Relaxed structures from a DFT study of interstitial Ni in AlP (F-43m)

They can include metastable forms and reference structures, such as a clean host or a free molecule. Learned potentials proposed many of the starting structures, and made any amorphous part.

A periodic cell (Al27NiP27, charge +2), relaxed in r2SCAN with forces of up to 0.19 eV/Å left:
55
Lattice="-8.2175 0 8.2175 0 8.2175 8.2175 -8.2175 8.2175 0" pbc="T T T"
Al -0.045 0.09 0.047
Al -2.754 2.761 0.016
Al -5.496 5.505 0.06
Al -2.726 0.089 2.728
Al -5.489 2.755 2.758
Al -0.012 2.764 2.752
Al -8.222 5.491 2.767
Al -2.753 5.476 2.756
Al -5.487 8.208 2.762
P -4.122 4.11 4.123
P -6.856 6.847 4.128
P -9.579 9.6 4.144
Al -5.493 0.057 5.493
Al -8.223 2.755 5.493
Al -2.756 2.756 5.49
Al -10.93 5.5 5.488
Al -5.489 5.479 5.491
Al -0.055 5.507 5.5
Al -8.222 8.207 5.498
Al -2.758 8.207 5.49
Al -5.489 10.887 5.494
P -6.857 4.109 6.858
P -4.126 6.846 6.857
P -9.598 6.851 6.874
P -12.331 9.58 6.865
P -6.874 9.574 6.877
P -9.602 12.322 6.867
Al -5.491 2.755 8.223
Al -8.226 5.476 8.226
Al -2.763 5.491 8.224
Al -10.96 8.225 8.239
Al -5.495 8.206 8.225
Al -8.229 10.963 8.234
P -9.598 4.115 9.598
P -12.324 6.854 9.606
P -6.875 6.851 9.597
P -15.056 9.6 9.619
P -9.598 9.596 9.599
P -4.143 9.598 9.582
P -12.334 12.317 9.6
P -6.865 12.323 9.604
P -9.601 15.058 9.604
Al -5.484 5.504 10.927
Al -8.238 8.226 10.961
Al -10.966 10.959 10.969
P -9.602 6.854 12.326
P -12.324 9.574 12.327
P -6.867 9.583 12.332
P -9.599 12.32 12.336
P -12.317 15.059 12.319
P -15.037 12.329 12.381
Ni -13.71 13.86 13.695
P -12.38 12.331 15.041
P -9.617 9.601 15.058
P -15.098 15.062 15.103

A periodic cell (Al27NiP27, charge +2, net moment 2 μB), relaxed in r2SCAN with forces of up to 0.26 eV/Å left:
55
Lattice="-8.2175 0 8.2175 0 8.2175 8.2175 -8.2175 8.2175 0" pbc="T T T"
Al -0.048 0.054 0.036
Al -2.71 2.726 0.037
Al -5.494 5.484 0.101
Al -2.708 0.053 2.695
Al -0.049 2.725 2.694
Al -5.474 2.739 2.761
Al -8.205 5.476 2.756
Al -2.753 5.474 2.759
Al -5.482 8.203 2.758
P -4.112 4.106 4.117
P -6.842 6.838 4.117
P -9.581 9.587 4.13
Al -5.478 0.07 5.482
Al -8.202 2.738 5.486
Al -2.756 2.739 5.478
Al -10.861 5.483 5.468
Al -5.478 5.468 5.484
Al -0.097 5.479 5.494
Al -8.201 8.203 5.478
Al -2.754 8.202 5.486
Al -5.481 10.886 5.481
P -6.846 4.105 6.849
P -4.113 6.839 6.848
P -9.576 6.86 6.865
P -12.316 9.58 6.863
P -6.858 9.581 6.864
P -9.604 12.302 6.862
Al -5.483 2.738 8.204
Al -8.203 5.476 8.207
Al -2.753 5.474 8.207
Al -10.948 8.219 8.231
Al -5.476 8.201 8.207
Al -8.223 10.951 8.228
P -9.593 4.142 9.584
P -12.313 6.859 9.603
P -6.862 6.86 9.582
P -15.05 9.589 9.598
P -9.588 9.59 9.59
P -4.131 9.592 9.58
P -12.316 12.301 9.573
P -6.858 12.302 9.61
P -9.588 15.043 9.59
Al -5.466 5.479 10.861
Al -8.228 8.221 10.951
Al -10.95 10.948 10.955
P -9.597 6.859 12.317
P -12.316 9.581 12.321
P -6.859 9.579 12.32
P -15.053 12.34 12.342
P -9.57 12.301 12.319
P -12.318 15.039 12.332
Ni -13.715 13.75 13.683
P -9.6 9.593 15.049
P -12.338 12.353 15.058
P -15.064 15.04 15.077

A periodic cell (Al27NiP27, charge +4), relaxed in r2SCAN with forces of up to 0.11 eV/Å left:
55
Lattice="-8.2175 0 8.2175 0 8.2175 8.2175 -8.2175 8.2175 0" pbc="T T T"
Al -0.076 0.074 0.047
Al -2.742 2.757 0.03
Al -5.473 5.487 0.116
Al -2.711 0.075 2.683
Al -0.061 2.734 2.695
Al -5.484 2.762 2.775
Al -8.205 5.492 2.778
Al -2.764 5.489 2.774
Al -5.486 8.212 2.775
P -4.125 4.119 4.132
P -6.851 6.85 4.13
P -9.589 9.59 4.154
Al -5.492 0.088 5.478
Al -8.211 2.763 5.503
Al -2.769 2.76 5.482
Al -10.867 5.484 5.511
Al -5.49 5.493 5.495
Al -0.114 5.489 5.472
Al -8.206 8.211 5.497
Al -2.769 8.216 5.496
Al -5.482 10.871 5.502
P -6.854 4.121 6.861
P -9.584 6.866 6.882
P -4.128 6.852 6.86
P -12.322 9.58 6.878
P -6.871 9.576 6.881
P -9.604 12.314 6.88
Al -5.498 2.76 8.209
Al -8.212 5.491 8.223
Al -2.776 5.493 8.21
Al -10.95 8.23 8.249
Al -5.489 8.213 8.221
Al -8.224 10.962 8.239
P -9.609 4.144 9.594
P -12.317 6.867 9.615
P -6.877 6.87 9.602
P -15.047 9.588 9.606
P -9.599 9.602 9.601
P -4.149 9.605 9.59
P -12.325 12.311 9.602
P -6.869 12.314 9.615
P -9.594 15.031 9.6
Al -5.511 5.485 10.874
Al -8.244 8.24 10.961
Al -10.96 10.96 10.976
P -9.608 6.873 12.326
P -12.323 9.578 12.329
P -6.875 9.59 12.328
P -9.583 12.313 12.33
P -15.03 12.325 12.4
P -12.313 15.017 12.353
Ni -13.761 13.844 13.638
P -12.391 12.365 15.024
P -9.616 9.608 15.052
P -15.062 15.014 15.095

A periodic cell (Al27NiP27, charge +4, net moment 4 μB), relaxed in r2SCAN with forces of up to 0.13 eV/Å left:
55
Lattice="-8.2175 0 8.2175 0 8.2175 8.2175 -8.2175 8.2175 0" pbc="T T T"
Al -2.709 2.744 0.047
Al -0.054 0.063 0.058
Al -5.501 5.48 0.135
Al -2.712 0.068 2.7
Al -0.054 2.727 2.706
Al -5.492 2.753 2.77
Al -8.223 5.482 2.774
Al -2.766 5.489 2.777
Al -5.502 8.231 2.772
P -4.128 4.11 4.134
P -6.863 6.846 4.127
P -9.597 9.604 4.14
Al -5.494 0.084 5.492
Al -2.766 2.749 5.491
Al -8.211 2.752 5.491
Al -10.872 5.484 5.486
Al -5.49 5.503 5.492
Al -0.11 5.493 5.501
Al -8.224 8.23 5.481
Al -2.76 8.237 5.504
Al -5.491 10.911 5.494
P -6.849 4.112 6.854
P -9.587 6.865 6.876
P -4.12 6.852 6.859
P -12.322 9.587 6.88
P -6.872 9.593 6.865
P -9.607 12.313 6.876
Al -5.489 2.752 8.215
Al -8.21 5.493 8.21
Al -2.764 5.484 8.213
Al -10.965 8.227 8.245
Al -5.479 8.241 8.212
Al -8.242 10.957 8.242
P -9.592 4.16 9.604
P -12.328 6.863 9.63
P -6.866 6.874 9.577
P -15.053 9.604 9.607
P -9.604 9.581 9.6
P -4.139 9.615 9.59
P -12.317 12.313 9.588
P -6.887 12.306 9.623
P -9.599 15.041 9.601
Al -5.479 5.494 10.858
Al -8.239 8.234 10.955
Al -10.96 10.956 10.961
P -9.611 6.872 12.331
P -12.331 9.593 12.337
P -6.874 9.586 12.323
P -9.592 12.306 12.331
P -15.061 12.362 12.343
P -12.337 15.027 12.349
Ni -13.728 13.72 13.676
P -9.599 9.608 15.063
P -12.363 12.371 15.079
P -15.058 15.02 15.084

A periodic cell (Al27NiP27), relaxed in r2SCAN:
55
Lattice="-8.2175 0 8.2175 0 8.2175 8.2175 -8.2175 8.2175 0" pbc="T T T"
Al -8.216 10.92 2.716
P -4.099 4.098 4.1
P -6.837 6.839 4.101
P -9.576 9.567 4.103
Al -5.467 0.009 5.47
Al -5.469 5.465 5.472
Al 0 5.469 5.469
Al -8.202 8.204 5.477
Al -10.943 10.944 5.468
P -6.839 4.099 6.842
P -9.58 6.84 6.841
P -4.099 6.84 6.84
P -12.31 9.582 6.844
P -6.836 9.586 6.839
P -9.574 12.316 6.841
Al -13.682 5.466 8.217
Al -8.208 5.47 8.211
Al -10.943 8.207 8.211
Al -5.473 8.204 8.208
Al -13.683 10.948 8.212
Al -8.206 10.944 8.209
Al -2.71 10.919 8.221
Al -10.951 13.679 8.208
Al -8.207 16.416 8.211
P -9.573 4.095 9.579
P -12.312 6.842 9.58
P -6.84 6.841 9.582
P -15.049 9.566 9.574
P -9.578 9.582 9.579
P -4.098 9.567 9.581
P -12.318 12.318 9.587
P -6.837 12.315 9.575
P -9.572 15.042 9.577
Al -10.946 5.464 10.948
Al -8.209 8.209 10.946
Al -5.466 10.944 10.945
Al -10.934 16.416 10.939
Al -13.679 8.205 10.955
Al -10.948 10.946 10.951
Al -13.687 13.681 10.954
Al -8.203 13.677 10.954
P -9.579 6.843 12.313
P -12.32 9.588 12.321
P -6.842 9.582 12.313
P -15.087 12.319 12.301
P -9.583 12.317 12.32
P -12.32 15.078 12.318
Ni -13.616 13.567 13.64
Al -10.952 8.206 13.682
Al -8.208 10.948 13.686
Al -13.686 10.962 13.687
Al -10.951 13.683 13.69
P -15.047 15.063 15.048
P -9.57 9.566 15.051
P -12.297 12.312 15.088

A periodic cell (Al27NiP27, charge +1, net moment 1 μB), relaxed in r2SCAN:
55
Lattice="-8.2175 0 8.2175 0 8.2175 8.2175 -8.2175 8.2175 0" pbc="T T T"
Al -0.038 0.065 0.041
Al -2.741 2.744 0.023
Al -5.495 5.489 0.063
Al -2.724 0.068 2.724
Al -0.019 2.745 2.741
Al -5.491 2.75 2.759
Al -8.225 5.486 2.76
Al -2.757 5.478 2.76
Al -5.491 8.21 2.76
P -4.123 4.113 4.126
P -6.859 6.851 4.126
P -9.588 9.606 4.135
Al -5.49 0.055 5.491
Al -2.755 2.749 5.493
Al -8.225 2.75 5.492
Al -10.923 5.492 5.488
Al -5.49 5.479 5.493
Al -0.059 5.491 5.497
Al -8.226 8.213 5.492
Al -2.757 8.21 5.494
Al -5.488 10.898 5.493
P -6.859 4.114 6.861
P -9.595 6.859 6.871
P -4.124 6.85 6.862
P -12.331 9.59 6.869
P -6.869 9.582 6.87
P -9.604 12.325 6.87
Al -5.49 2.749 8.226
Al -8.226 5.477 8.227
Al -2.756 5.486 8.227
Al -10.961 8.223 8.239
Al -5.491 8.212 8.227
Al -8.231 10.955 8.234
P -9.601 4.124 9.603
P -12.329 6.859 9.606
P -6.872 6.859 9.595
P -15.062 9.603 9.611
P -9.602 9.6 9.603
P -4.135 9.605 9.59
P -12.332 12.325 9.596
P -6.869 12.324 9.607
P -9.599 15.071 9.602
Al -5.485 5.493 10.92
Al -8.238 8.223 10.963
Al -10.969 10.957 10.971
P -9.604 6.859 12.331
P -12.329 9.58 12.332
P -6.869 9.592 12.332
P -9.596 12.326 12.335
P -12.317 15.07 12.315
P -15.053 12.335 12.361
Ni -13.711 13.844 13.697
P -9.61 9.603 15.065
P -12.361 12.337 15.057
P -15.096 15.067 15.101

A periodic cell (Al27NiP27, charge +3, net moment 3 μB), relaxed in r2SCAN with forces of up to 0.14 eV/Å left:
55
Lattice="-8.2175 0 8.2175 0 8.2175 8.2175 -8.2175 8.2175 0" pbc="T T T"
Al -0.05 0.053 0.063
Al -2.708 2.733 0.055
Al -5.49 5.487 0.144
Al -2.718 0.055 2.697
Al -0.057 2.722 2.704
Al -5.48 2.75 2.769
Al -8.22 5.484 2.78
Al -2.76 5.484 2.773
Al -5.494 8.223 2.786
P -4.126 4.119 4.13
P -6.861 6.853 4.131
P -9.599 9.593 4.132
Al -5.492 0.082 5.49
Al -8.215 2.751 5.501
Al -2.764 2.751 5.479
Al -10.875 5.496 5.488
Al -5.491 5.49 5.493
Al -0.107 5.498 5.496
Al -8.223 8.221 5.485
Al -2.757 8.229 5.5
Al -5.494 10.904 5.494
P -6.855 4.117 6.858
P -9.594 6.872 6.876
P -4.121 6.857 6.852
P -12.319 9.587 6.875
P -6.879 9.602 6.865
P -9.607 12.314 6.869
Al -5.498 2.749 8.215
Al -8.217 5.489 8.21
Al -2.763 5.49 8.205
Al -5.485 8.229 8.198
Al -8.236 10.962 8.244
Al -10.961 8.227 8.256
P -9.595 4.151 9.603
P -12.324 6.874 9.635
P -6.876 6.883 9.572
P -15.053 9.594 9.611
P -9.602 9.601 9.601
P -4.142 9.601 9.588
P -12.319 12.314 9.579
P -6.877 12.313 9.628
P -9.598 15.04 9.602
Al -5.491 5.492 10.841
Al -8.241 8.234 10.949
Al -10.963 10.959 10.966
P -9.607 6.874 12.33
P -12.328 9.602 12.341
P -6.876 9.589 12.328
P -9.594 12.312 12.337
P -15.062 12.362 12.333
P -12.338 15.035 12.333
Ni -13.714 13.721 13.687
P -9.598 9.6 15.074
P -12.362 12.363 15.087
P -15.062 15.031 15.09

A periodic cell (Al27NiP27, charge +2, net moment 2 μB), relaxed in r2SCAN with forces of up to 0.29 eV/Å left:
55
Lattice="-8.2175 0 8.2175 0 8.2175 8.2175 -8.2175 8.2175 0" pbc="T T T"
Al -2.736 2.737 0.035
Al -2.753 0.01 2.76
Al -5.475 2.732 2.768
Al -2.733 5.482 2.774
Al -8.216 10.965 2.775
P -4.102 4.101 4.123
P -9.6 9.592 4.125
P -6.815 6.828 4.152
Ni -8.45 5.705 5.245
Al -8.203 2.677 5.525
Al -5.406 5.464 5.522
Al -2.734 8.208 5.496
Al -8.221 8.309 5.503
Al -10.955 10.967 5.503
Al -5.491 10.965 5.496
Al -8.226 13.693 5.499
P -12.346 9.597 6.846
P -6.869 4.137 6.859
P -9.568 6.825 6.904
P -4.103 6.865 6.883
P -6.834 9.593 6.889
P -9.591 12.328 6.867
Al -13.696 10.952 8.244
Al -8.231 10.963 8.228
Al -10.955 13.695 8.225
Al -5.503 13.699 8.226
Al -8.224 16.426 8.223
Al -8.202 5.47 8.324
Al -5.471 8.218 8.255
Al -11.021 8.273 8.258
P -9.595 4.102 9.628
P -12.338 6.828 9.604
P -6.833 6.859 9.629
P -15.096 9.599 9.591
P -9.58 9.584 9.61
P -4.111 9.596 9.611
P -6.844 12.307 9.606
P -12.348 12.352 9.592
P -9.611 15.082 9.601
Al -13.688 8.272 10.917
Al -11.023 10.939 10.914
Al -8.229 13.701 10.878
Al -8.22 8.208 10.993
Al -13.707 13.692 10.996
P -6.847 9.584 12.344
P -12.334 15.077 12.344
P -9.589 6.849 12.35
P -12.335 9.586 12.357
P -15.07 12.328 12.356
P -9.574 12.29 12.363
Al -11.05 13.695 13.719
Al -13.716 16.427 13.718
P -9.606 9.581 15.097
P -12.336 12.311 15.105
P -15.077 15.063 15.081

A periodic cell (Al27NiP27, charge +1, net moment 1 μB), relaxed in r2SCAN:
55
Lattice="-8.2175 0 8.2175 0 8.2175 8.2175 -8.2175 8.2175 0" pbc="T T T"
Al -2.792 2.795 0.031
Al -8.239 8.217 0.062
Al -5.481 2.796 2.716
Al -2.789 5.472 2.721
Al -5.51 8.212 2.754
Al -8.241 10.947 2.756
P -4.128 4.12 4.128
P -6.877 6.849 4.121
P -9.613 9.589 4.12
Al -2.76 2.732 5.487
Al -8.245 2.79 5.483
Al -5.51 5.484 5.487
Al -13.673 8.218 5.488
Al -8.243 8.218 5.486
Al -2.819 8.244 5.496
Al -5.511 10.952 5.488
Al -8.231 13.643 5.501
P -6.869 4.11 6.864
P -4.137 6.843 6.86
P -9.611 6.852 6.852
P -12.347 9.596 6.866
P -6.875 9.588 6.855
P -9.622 12.321 6.865
Al -5.499 2.741 8.232
Al -8.247 5.484 8.219
Al -2.765 5.477 8.23
Al -10.976 8.216 8.217
Al -5.511 8.219 8.22
Al -8.243 10.951 8.219
Al -5.5 13.697 8.228
P -9.599 4.117 9.605
P -6.873 6.842 9.593
P -12.356 6.863 9.588
P -15.078 9.597 9.604
P -9.626 9.602 9.588
P -4.136 9.585 9.592
P -12.352 12.333 9.593
P -6.888 12.339 9.585
P -9.621 15.063 9.604
Al -8.235 8.245 10.909
Al -5.502 5.474 10.963
Al -2.761 8.221 10.972
Al -10.989 10.965 10.962
Al -8.243 13.704 10.97
P -12.361 9.599 12.323
P -6.842 9.587 12.328
P -15.084 12.323 12.329
P -9.618 12.332 12.328
P -12.348 15.061 12.326
P -9.598 6.823 12.351
Ni -8.402 8.365 13.532
Al -10.977 13.705 13.702
P -9.614 9.583 15.105
P -12.36 12.339 15.058
P -15.11 15.092 15.057

A periodic cell (Al27NiP27, charge +1, net moment 1 μB), relaxed in r2SCAN with forces of up to 0.13 eV/Å left:
55
Lattice="-8.2175 0 8.2175 0 8.2175 8.2175 -8.2175 8.2175 0" pbc="T T T"
Al -0.014 2.717 2.713
Al -2.749 5.457 2.731
Al -5.498 8.204 2.717
P -4.125 4.099 4.093
P -6.86 6.824 4.088
P -9.62 9.587 4.077
Al -8.222 8.236 5.387
Al -2.76 2.729 5.46
Al -5.49 5.459 5.464
Al -0.012 5.464 5.474
Al -2.747 8.201 5.468
P -6.855 4.09 6.826
P -9.589 6.787 6.842
P -4.117 6.827 6.824
P -12.354 9.586 6.821
P -6.831 9.564 6.832
P -9.608 12.311 6.829
Ni -8.5 8.402 7.916
Al -5.503 2.719 8.203
Al -8.215 5.413 8.221
Al -2.749 5.469 8.199
Al -11.039 8.229 8.211
Al -5.448 8.192 8.207
Al -0.013 8.198 8.2
Al -2.748 10.932 8.198
Al -8.231 10.992 8.2
Al -5.497 13.679 8.203
P -9.611 4.086 9.578
P -12.343 6.822 9.577
P -6.876 6.854 9.563
P -15.082 9.569 9.568
P -9.596 9.558 9.604
P -4.119 9.579 9.575
P -12.35 12.322 9.556
P -6.854 12.308 9.583
P -9.601 15.052 9.567
Al -5.489 5.462 10.944
Al -2.753 8.198 10.929
Al -5.485 10.936 10.95
Al -8.235 13.684 10.933
Al -8.223 8.193 10.996
Al -10.999 10.987 10.95
P -9.604 6.823 12.323
P -12.341 9.567 12.307
P -6.851 9.577 12.323
P -15.095 12.321 12.299
P -9.59 12.311 12.31
P -12.346 15.062 12.305
Al -13.697 10.988 13.646
Al -11 13.662 13.644
Al -5.499 8.194 13.689
Al -8.231 10.932 13.689
P -9.6 9.569 15.051
P -12.339 12.314 15.055
P -15.078 15.046 15.056

A periodic cell (Al64NiP64, charge +2, net moment 2 μB), relaxed in r2SCAN with forces of up to 0.16 eV/Å left:
129
Lattice="-10.9567 0 10.9567 0 10.9567 10.9567 -10.9567 10.9567 0" pbc="T T T"
Al -0.043 0.047 0.035
Al -2.745 2.739 0.008
Al -5.441 5.463 0.039
Al -8.232 8.226 0.097
Al -2.738 0.002 2.74
Al -5.471 2.738 2.734
Al -0.008 2.737 2.744
Al -2.741 5.466 2.738
Al -8.211 5.468 2.759
Al -10.955 8.215 2.758
Al -5.475 8.211 2.762
Al -8.219 10.954 2.759
P -4.109 4.102 4.11
P -6.847 6.843 4.118
P -9.585 9.582 4.116
P -12.324 12.318 4.111
Al -5.446 0.047 5.435
Al -0.048 5.463 5.431
Al -8.216 2.747 5.479
Al -2.735 2.736 5.471
Al -10.955 5.476 5.481
Al -5.48 5.472 5.482
Al -13.679 8.216 5.481
Al -8.216 8.212 5.488
Al -2.761 8.212 5.478
Al -10.952 10.95 5.484
Al -5.482 10.956 5.482
Al -8.224 13.684 5.48
P -6.848 4.104 6.85
P -9.587 6.841 6.849
P -4.115 6.843 6.85
P -6.847 9.586 6.848
P -12.32 9.582 6.851
P -15.064 12.321 6.857
P -9.585 12.321 6.851
P -12.322 15.07 6.852
Al -8.217 0.067 8.219
Al -10.956 2.747 8.22
Al -5.478 2.746 8.217
Al -13.677 5.468 8.224
Al -8.217 5.476 8.218
Al -2.757 5.469 8.214
Al -16.34 8.225 8.204
Al -10.948 8.212 8.219
Al -5.487 8.212 8.218
Al -0.094 8.222 8.23
Al -8.216 10.947 8.219
Al -13.678 10.953 8.216
Al -2.758 10.953 8.22
Al -10.955 13.684 8.212
Al -5.476 13.682 8.226
Al -8.22 16.361 8.215
P -9.586 4.104 9.587
P -12.318 6.842 9.588
P -6.848 6.841 9.588
P -15.047 9.593 9.603
P -9.588 9.586 9.589
P -4.114 9.582 9.587
P -17.796 12.326 9.596
P -12.325 12.33 9.588
P -6.848 12.32 9.588
P -15.067 15.059 9.59
P -9.593 15.053 9.598
P -12.343 17.785 9.598
Al -8.217 8.212 10.949
Al -8.219 2.746 10.957
Al -10.954 5.472 10.956
Al -5.48 5.475 10.956
Al -13.674 8.21 10.961
Al -2.756 8.214 10.957
Al -5.481 10.95 10.954
Al -16.429 10.955 10.964
Al -10.953 10.956 10.953
Al -13.696 13.692 10.96
Al -8.209 13.682 10.96
Al -10.96 16.426 10.963
P -12.325 4.102 12.327
P -9.586 6.843 12.32
P -15.058 6.859 12.334
P -17.789 9.593 12.346
P -12.325 9.592 12.326
P -6.849 9.582 12.322
P -20.535 12.321 12.329
P -15.066 12.323 12.326
P -9.589 12.328 12.326
P -4.108 12.317 12.326
P -17.802 15.059 12.325
P -12.324 15.062 12.326
P -6.85 15.069 12.324
P -15.063 17.797 12.328
P -9.596 17.784 12.347
P -12.321 20.528 12.322
Al -8.222 5.469 13.678
Al -10.958 8.212 13.674
Al -5.478 8.214 13.679
Al -13.695 10.958 13.697
Al -8.216 10.954 13.677
Al -16.433 13.693 13.696
Al -10.958 13.692 13.698
Al -13.695 16.426 13.697
P -9.6 9.593 15.05
P -17.794 17.785 15.048
P -12.338 6.861 15.054
P -15.065 9.593 15.067
P -17.804 12.33 15.068
P -12.324 12.322 15.068
P -6.858 12.326 15.059
P -20.54 15.071 15.071
P -15.066 15.062 15.068
P -9.59 15.059 15.069
P -12.328 17.798 15.065
P -15.07 20.529 15.071
Al -8.205 8.221 16.339
Al -10.961 10.955 16.431
Al -13.694 13.692 16.434
Al -16.429 16.426 16.432
P -12.341 9.593 17.792
P -15.066 12.328 17.803
P -9.594 12.325 17.797
P -17.794 15.053 17.799
P -12.324 15.059 17.803
P -20.533 17.816 17.815
P -15.046 17.784 17.797
P -17.804 20.515 17.811
Ni -19.185 19.183 19.164
P -12.332 12.325 20.534
P -15.069 15.07 20.542
P -17.813 17.825 20.538
P -20.538 20.515 20.546

A periodic cell (Al64NiP64), relaxed in r2SCAN:
129
Lattice="-10.9567 0 10.9567 0 10.9567 10.9567 -10.9567 10.9567 0" pbc="T T T"
Al -2.734 2.733 0.001
Al -5.464 5.46 0.009
Al -8.212 8.215 0.007
Al -10.956 10.956 0
Al -2.736 -0.001 2.737
Al -5.479 2.735 2.743
Al -0.001 2.734 2.735
Al -8.218 5.484 2.736
Al -2.739 5.479 2.74
Al -10.957 8.218 2.743
Al -8.216 10.96 2.743
P -4.108 4.109 4.108
P -6.846 6.851 4.107
P -9.586 9.589 4.11
P -12.327 12.327 4.109
Al -8.22 2.742 5.48
Al -2.742 2.736 5.479
Al -10.957 5.479 5.479
Al -5.478 5.479 5.478
Al -0.007 5.462 5.467
Al -13.697 8.218 5.483
Al -8.216 8.218 5.479
Al -16.427 10.956 5.472
Al -10.957 10.956 5.479
Al -8.219 13.7 5.485
P -6.848 4.111 6.848
P -9.588 6.851 6.849
P -4.107 6.851 6.846
P -12.327 9.59 6.85
P -6.848 9.591 6.848
P -9.589 12.328 6.848
P -12.329 15.065 6.849
P -15.071 12.326 6.851
Al -8.217 0.018 8.216
Al -10.958 2.746 8.215
Al -5.48 2.742 8.221
Al -13.701 5.487 8.218
Al -8.218 5.48 8.218
Al -2.736 5.484 8.218
Al -16.436 8.217 8.222
Al -10.958 8.219 8.22
Al -5.479 8.218 8.217
Al -0.009 8.217 8.212
Al -13.697 10.957 8.22
Al -8.218 10.959 8.219
Al -2.745 10.962 8.216
Al -10.953 13.701 8.219
Al -5.485 13.701 8.219
P -9.588 4.113 9.588
P -12.329 6.852 9.59
P -6.849 6.851 9.588
P -15.072 9.595 9.587
P -9.589 9.591 9.589
P -4.11 9.589 9.586
P -17.802 12.329 9.593
P -12.326 12.332 9.586
P -6.849 12.328 9.589
P -15.064 15.071 9.586
P -9.588 15.076 9.587
P -12.325 17.81 9.592
Al -8.214 2.745 10.957
Al -10.958 5.48 10.959
Al -5.479 5.48 10.958
Al -13.701 8.222 10.955
Al -8.22 8.219 10.958
Al -2.743 8.217 10.958
Al -16.433 10.961 10.96
Al -10.959 10.96 10.959
Al -5.479 10.956 10.957
Al -13.695 13.698 10.958
Al -8.219 13.702 10.953
Al -10.957 16.437 10.957
P -12.328 4.109 12.327
P -15.067 6.849 12.326
P -9.59 6.852 12.329
P -17.806 9.597 12.325
P -12.328 9.589 12.326
P -6.85 9.591 12.327
P -20.539 12.325 12.321
P -15.065 12.332 12.328
P -9.586 12.332 12.325
P -4.109 12.327 12.327
P -17.806 15.073 12.331
P -12.326 15.07 12.326
P -6.848 15.065 12.329
P -15.068 17.807 12.329
P -9.592 17.81 12.324
P -12.323 20.542 12.323
Al -8.218 5.487 13.7
Al -16.438 8.222 13.692
Al -10.956 8.223 13.701
Al -5.483 8.219 13.698
Al -13.696 10.959 13.696
Al -8.22 10.958 13.697
Al -16.435 13.699 13.698
Al -10.958 13.699 13.695
Al -13.697 16.435 13.697
P -12.325 6.849 15.068
P -15.067 9.589 15.065
P -9.588 9.595 15.07
P -17.806 12.334 15.07
P -12.329 12.332 15.065
P -6.85 12.325 15.072
P -20.542 15.062 15.06
P -15.068 15.07 15.068
P -9.586 15.071 15.063
P -17.805 17.81 15.073
P -12.329 17.806 15.068
P -15.063 20.542 15.063
Al -13.693 8.222 16.437
Al -8.221 8.219 16.436
Al -16.435 10.959 16.435
Al -10.96 10.96 16.432
Al -13.698 13.7 16.435
Al -16.438 16.437 16.437
P -12.328 9.598 17.806
P -15.071 12.334 17.805
P -9.594 12.33 17.801
P -17.807 15.075 17.806
P -12.332 15.073 17.806
P -20.567 17.803 17.79
P -15.073 17.81 17.804
P -17.807 20.563 17.805
Ni -19.104 19.054 19.126
Al -19.173 16.443 19.176
P -12.32 12.324 20.539
P -15.059 15.061 20.542
P -20.537 20.545 20.534
P -17.787 17.799 20.571
